Relaxed structures: Cd3ZnSe4

One point defect at a time was put into Cd3ZnSe4: Zn vacancy; Se vacancy (next to 2 Cd and 2 Zn). The perfect cell has 32 atoms. Its lattice was held, and the atoms relaxed.

Cd3ZnSe4 (Amm2), relaxed in r2SCAN (our DFT code):
{"group": "Amm2", "cell": {"a": 4.242, "b": 8.514, "c": 12.062}, "sites": [["Cd", "2a", 0, 0, 0.4984], ["Cd", "4e", 0.5, 0.2469, 0.25], ["Se", "2b", 0.5, 0, 0.1134], ["Se", "2b", 0.5, 0, 0.6256], ["Se", "4d", 0, 0.2378, 0.8813], ["Zn", "2a", 0, 0, 0.0001]]}

Cd3ZnSe4 (Amm2), relaxed in PBEsol (our DFT code):
{"group": "Amm2", "cell": {"a": 4.212, "b": 8.446, "c": 11.961}, "sites": [["Cd", "2a", 0, 0, 0.4984], ["Cd", "4e", 0.5, 0.2468, 0.25], ["Se", "2b", 0.5, 0, 0.1135], ["Se", "2b", 0.5, 0, 0.6256], ["Se", "4d", 0, 0.2381, 0.8811], ["Zn", "2a", 0, 0, 0.0003]]}

Cd3ZnSe4 (Amm2), relaxed in r2SCAN+D4 (our DFT code):
{"group": "Amm2", "cell": {"a": 4.225, "b": 8.482, "c": 12.017}, "sites": [["Cd", "2a", 0, 0, 0.4983], ["Cd", "4e", 0.5, 0.2467, 0.2499], ["Se", "2b", 0.5, 0, 0.1133], ["Se", "2b", 0.5, 0, 0.6257], ["Se", "4d", 0, 0.2377, 0.8813], ["Zn", "2a", 0, 0, 0.0002]]}

A neutral Zn vacancy in Cd3ZnSe4 (Amm2), 32-atom cell, relaxed in r2SCAN (our DFT code):
{"group": "Imm2", "cell": {"a": 8.514, "b": 16.97, "c": 12.062}, "sites": [["Cd", "2a", 0, 0, 0.4977], ["Cd", "2b", 0, 0.5, 0.4899], ["Cd", "4d", 0, 0.2517, 0.4978], ["Cd", "8e", 0.2408, 0.1272, 0.247], ["Cd", "8e", 0.2466, 0.3795, 0.2529], ["Se", "4c", 0.2301, 0, 0.8863], ["Se", "4c", 0.2383, 0.5, 0.878], ["Se", "4d", 0, 0.1257, 0.6253], ["Se", "4d", 0, 0.1295, 0.1127], ["Se", "4d", 0, 0.3768, 0.6257], ["Se", "4d", 0, 0.3774, 0.1139], ["Se", "8e", 0.2361, 0.2491, 0.8814], ["Zn", "2b", 0, 0.5, 0.9971], ["Zn", "4d", 0, 0.2511, 0.0052]]}

A neutral Zn vacancy in Cd3ZnSe4 (Amm2), 32-atom cell, relaxed in PBEsol (our DFT code):
{"group": "Imm2", "cell": {"a": 8.446, "b": 16.846, "c": 11.961}, "sites": [["Cd", "2a", 0, 0, 0.4879], ["Cd", "2b", 0, 0.5, 0.4977], ["Cd", "4d", 0, 0.2483, 0.4979], ["Cd", "8e", 0.2394, 0.3728, 0.2462], ["Cd", "8e", 0.2466, 0.1198, 0.254], ["Se", "4c", 0.2256, 0.5, 0.8891], ["Se", "4c", 0.2387, 0, 0.8773], ["Se", "4d", 0, 0.1225, 0.1151], ["Se", "4d", 0, 0.1228, 0.6252], ["Se", "4d", 0, 0.3729, 0.1096], ["Se", "4d", 0, 0.3744, 0.6258], ["Se", "8e", 0.2363, 0.2507, 0.881], ["Zn", "2a", 0, 0, 0.9975], ["Zn", "4d", 0, 0.249, 0.006]]}

A neutral Zn vacancy in Cd3ZnSe4 (Amm2), 32-atom cell, relaxed in r2SCAN+D4 (our DFT code):
{"group": "Imm2", "cell": {"a": 8.482, "b": 16.899, "c": 12.017}, "sites": [["Cd", "2a", 0, 0, 0.4891], ["Cd", "2b", 0, 0.5, 0.4977], ["Cd", "4d", 0, 0.2484, 0.4977], ["Cd", "8e", 0.2397, 0.373, 0.2464], ["Cd", "8e", 0.2465, 0.1201, 0.2536], ["Se", "4c", 0.2275, 0.5, 0.8882], ["Se", "4c", 0.2382, 0, 0.878], ["Se", "4d", 0, 0.1226, 0.1144], ["Se", "4d", 0, 0.1231, 0.6256], ["Se", "4d", 0, 0.3719, 0.1106], ["Se", "4d", 0, 0.3744, 0.6257], ["Se", "8e", 0.2361, 0.2506, 0.8812], ["Zn", "2a", 0, 0, 0.9974], ["Zn", "4d", 0, 0.2491, 0.0052]]}

A neutral Zn vacancy in Cd3ZnSe4 (Amm2), 32-atom cell, relaxed in LDA (CP2K):
{"group": "Imm2", "cell": {"a": 8.385, "b": 16.716, "c": 11.876}, "sites": [["Cd", "2a", 0, 0, 0.4868], ["Cd", "2b", 0, 0.5, 0.4976], ["Cd", "4d", 0, 0.2485, 0.4978], ["Cd", "8e", 0.2381, 0.3729, 0.2454], ["Cd", "8e", 0.2463, 0.1193, 0.2548], ["Se", "4c", 0.2218, 0.5, 0.8916], ["Se", "4c", 0.2383, 0, 0.8773], ["Se", "4d", 0, 0.1226, 0.1152], ["Se", "4d", 0, 0.1227, 0.6252], ["Se", "4d", 0, 0.3745, 0.6264], ["Se", "4d", 0, 0.3747, 0.1068], ["Se", "8e", 0.2359, 0.2504, 0.8809], ["Zn", "2a", 0, 0, 0.9978], ["Zn", "4d", 0, 0.2491, 0.0061]]}

A neutral Se vacancy (next to 2 Cd and 2 Zn) in Cd3ZnSe4 (Amm2), 32-atom cell, relaxed in r2SCAN (our DFT code):
{"group": "Imm2", "cell": {"a": 8.514, "b": 16.97, "c": 12.062}, "sites": [["Cd", "4c", 0.1693, 0, 0.231], ["Cd", "4c", 0.2468, 0, 0.7506], ["Cd", "4d", 0, 0.1263, 0.4941], ["Cd", "4d", 0, 0.3812, 0.5205], ["Cd", "8e", 0.2471, 0.2482, 0.2543], ["Se", "2a", 0, 0, 0.6235], ["Se", "2b", 0, 0.5, 0.1177], ["Se", "2b", 0, 0.5, 0.6536], ["Se", "4d", 0, 0.2472, 0.6294], ["Se", "4d", 0, 0.2591, 0.1154], ["Se", "8e", 0.2396, 0.3798, 0.8765], ["Se", "8e", 0.2445, 0.1246, 0.8871], ["Zn", "4d", 0, 0.1571, 0.976], ["Zn", "4d", 0, 0.3819, 0.9929]]}

A neutral Se vacancy (next to 2 Cd and 2 Zn) in Cd3ZnSe4 (Amm2), 32-atom cell, relaxed in PBEsol (our DFT code):
{"group": "Imm2", "cell": {"a": 8.446, "b": 16.846, "c": 11.961}, "sites": [["Cd", "4c", 0.1698, 0.5, 0.2303], ["Cd", "4c", 0.2467, 0.5, 0.7505], ["Cd", "4d", 0, 0.1185, 0.5212], ["Cd", "4d", 0, 0.3737, 0.4934], ["Cd", "8e", 0.2473, 0.2513, 0.2546], ["Se", "2a", 0, 0, 0.1177], ["Se", "2a", 0, 0, 0.6557], ["Se", "2b", 0, 0.5, 0.6228], ["Se", "4d", 0, 0.2405, 0.1161], ["Se", "4d", 0, 0.253, 0.6292], ["Se", "8e", 0.2399, 0.1198, 0.8753], ["Se", "8e", 0.2457, 0.3757, 0.8872], ["Zn", "4d", 0, 0.1184, 0.993], ["Zn", "4d", 0, 0.3439, 0.9772]]}

A neutral Se vacancy (next to 2 Cd and 2 Zn) in Cd3ZnSe4 (Amm2), 32-atom cell, relaxed in r2SCAN+D4 (our DFT code):
{"group": "Imm2", "cell": {"a": 8.482, "b": 16.899, "c": 12.017}, "sites": [["Cd", "4c", 0.1694, 0.5, 0.228], ["Cd", "4c", 0.2472, 0.5, 0.7507], ["Cd", "4d", 0, 0.119, 0.5212], ["Cd", "4d", 0, 0.3739, 0.4933], ["Cd", "8e", 0.2469, 0.2514, 0.2548], ["Se", "2a", 0, 0, 0.1175], ["Se", "2a", 0, 0, 0.6546], ["Se", "2b", 0, 0.5, 0.6236], ["Se", "4d", 0, 0.2404, 0.1157], ["Se", "4d", 0, 0.2534, 0.6297], ["Se", "8e", 0.2397, 0.1196, 0.8755], ["Se", "8e", 0.2446, 0.3758, 0.8881], ["Zn", "4d", 0, 0.1179, 0.9921], ["Zn", "4d", 0, 0.3438, 0.9779]]}

A neutral Se vacancy (next to 2 Cd and 2 Zn) in Cd3ZnSe4 (Amm2), 32-atom cell, relaxed in LDA (CP2K):
{"group": "Imm2", "cell": {"a": 8.385, "b": 16.716, "c": 11.876}, "sites": [["Cd", "4c", 0.1692, 0.5, 0.2282], ["Cd", "4c", 0.2472, 0.5, 0.7505], ["Cd", "4d", 0, 0.1184, 0.521], ["Cd", "4d", 0, 0.3734, 0.4933], ["Cd", "8e", 0.2467, 0.251, 0.255], ["Se", "2a", 0, 0, 0.117], ["Se", "2a", 0, 0, 0.6566], ["Se", "2b", 0, 0.5, 0.6226], ["Se", "4d", 0, 0.24, 0.1157], ["Se", "4d", 0, 0.253, 0.6296], ["Se", "8e", 0.24, 0.1192, 0.8745], ["Se", "8e", 0.2454, 0.376, 0.8879], ["Zn", "4d", 0, 0.1183, 0.9923], ["Zn", "4d", 0, 0.3456, 0.9798]]}
